Relaxed structures: HgZn7S8

One point defect at a time was put into HgZn7S8: Zn vacancy (site 2 of 7); Hg-on-Zn antisite (site 4 of 7). The perfect cell has 48 atoms. Its lattice was held, and the atoms relaxed.

A neutral Zn vacancy (site 2 of 7) in HgZn7S8 (P3m1), 48-atom cell, relaxed in r2SCAN (VASP):
{"group": "P31m", "cell": {"a": 6.658, "c": 25.353}, "sites": [["Hg", "3c", 0, 0.6922, 0.7485], ["S", "1a", 0, 0, 0.157], ["S", "1a", 0, 0, 0.5249], ["S", "1a", 0, 0, 0.8045], ["S", "2b", "1/3", "2/3", 0.157], ["S", "2b", "1/3", "2/3", 0.5262], ["S", "2b", "1/3", "2/3", 0.7911], ["S", "3c", 0, 0.3333, 0.9113], ["S", "3c", 0, 0.3337, 0.4028], ["S", "3c", 0, 0.6667, 0.28], ["S", "3c", 0, 0.6674, 0.0343], ["S", "3c", 0, 0.6682, 0.6484], ["Zn", "1a", 0, 0, 0.249], ["Zn", "1a", 0, 0, 0.6166], ["Zn", "2b", "1/3", "2/3", 0.249], ["Zn", "2b", "1/3", "2/3", 0.6186], ["Zn", "2b", "1/3", "2/3", 0.8849], ["Zn", "3c", 0, 0.3334, 0.0018], ["Zn", "3c", 0, 0.3349, 0.4948], ["Zn", "3c", 0, 0.6666, 0.126], ["Zn", "3c", 0, 0.6669, 0.3719]]}

A neutral Zn vacancy (site 2 of 7) in HgZn7S8 (P3m1), 48-atom cell, relaxed in PBEsol (VASP):
{"group": "P31m", "cell": {"a": 6.622, "c": 25.193}, "sites": [["Hg", "3c", 0, 0.2992, 0.2495], ["S", "1a", 0, 0, 0.189], ["S", "1a", 0, 0, 0.4745], ["S", "1a", 0, 0, 0.8441], ["S", "2b", "1/3", "2/3", 0.2096], ["S", "2b", "1/3", "2/3", 0.4726], ["S", "2b", "1/3", "2/3", 0.844], ["S", "3c", 0, 0.3304, 0.3498], ["S", "3c", 0, 0.3332, 0.7202], ["S", "3c", 0, 0.3334, 0.9675], ["S", "3c", 0, 0.6662, 0.5967], ["S", "3c", 0, 0.6713, 0.0909], ["Zn", "1a", 0, 0, 0.3826], ["Zn", "1a", 0, 0, 0.7516], ["Zn", "2b", "1/3", "2/3", 0.1161], ["Zn", "2b", "1/3", "2/3", 0.3797], ["Zn", "2b", "1/3", "2/3", 0.7515], ["Zn", "3c", 0, 0.333, 0.6278], ["Zn", "3c", 0, 0.3335, 0.8754], ["Zn", "3c", 0, 0.6651, 0.5043], ["Zn", "3c", 0, 0.6676, 0.9998]]}

A neutral Hg-on-Zn antisite (site 4 of 7) in HgZn7S8 (P3m1), 48-atom cell, relaxed in r2SCAN (VASP):
{"group": "P31m", "cell": {"a": 6.658, "c": 25.353}, "sites": [["Hg", "1a", 0, 0, 0.1275], ["Hg", "1a", 0, 0, 0.7436], ["Hg", "2b", "1/3", "2/3", 0.7453], ["S", "1a", 0, 0, 0.0281], ["S", "1a", 0, 0, 0.2806], ["S", "1a", 0, 0, 0.6451], ["S", "2b", "1/3", "2/3", 0.0352], ["S", "2b", "1/3", "2/3", 0.2833], ["S", "2b", "1/3", "2/3", 0.6462], ["S", "3c", 0, 0.3314, 0.7912], ["S", "3c", 0, 0.3345, 0.5249], ["S", "3c", 0, 0.3579, 0.1611], ["S", "3c", 0, 0.6643, 0.9117], ["S", "3c", 0, 0.668, 0.4037], ["Zn", "1a", 0, 0, 0.3726], ["Zn", "2b", "1/3", "2/3", 0.127], ["Zn", "2b", "1/3", "2/3", 0.3746], ["Zn", "3c", 0, 0.3313, 0.8822], ["Zn", "3c", 0, 0.3345, 0.6165], ["Zn", "3c", 0, 0.3374, 0.2526], ["Zn", "3c", 0, 0.6621, 0.0033], ["Zn", "3c", 0, 0.6685, 0.4953]]}

A neutral Hg-on-Zn antisite (site 4 of 7) in HgZn7S8 (P3m1), 48-atom cell, relaxed in PBEsol (VASP):
{"group": "P31m", "cell": {"a": 6.622, "c": 25.193}, "sites": [["Hg", "1a", 0, 0, 0.256], ["Hg", "1a", 0, 0, 0.8727], ["Hg", "2b", "1/3", "2/3", 0.2548], ["S", "1a", 0, 0, 0.3544], ["S", "1a", 0, 0, 0.7194], ["S", "1a", 0, 0, 0.9719], ["S", "2b", "1/3", "2/3", 0.3536], ["S", "2b", "1/3", "2/3", 0.7168], ["S", "2b", "1/3", "2/3", 0.9649], ["S", "3c", 0, 0.332, 0.5963], ["S", "3c", 0, 0.3354, 0.0885], ["S", "3c", 0, 0.6431, 0.839], ["S", "3c", 0, 0.666, 0.475], ["S", "3c", 0, 0.668, 0.2091], ["Zn", "1a", 0, 0, 0.6273], ["Zn", "2b", "1/3", "2/3", 0.6253], ["Zn", "2b", "1/3", "2/3", 0.8729], ["Zn", "3c", 0, 0.3324, 0.5047], ["Zn", "3c", 0, 0.3379, 0.9967], ["Zn", "3c", 0, 0.663, 0.7474], ["Zn", "3c", 0, 0.6658, 0.3832], ["Zn", "3c", 0, 0.6682, 0.1179]]}
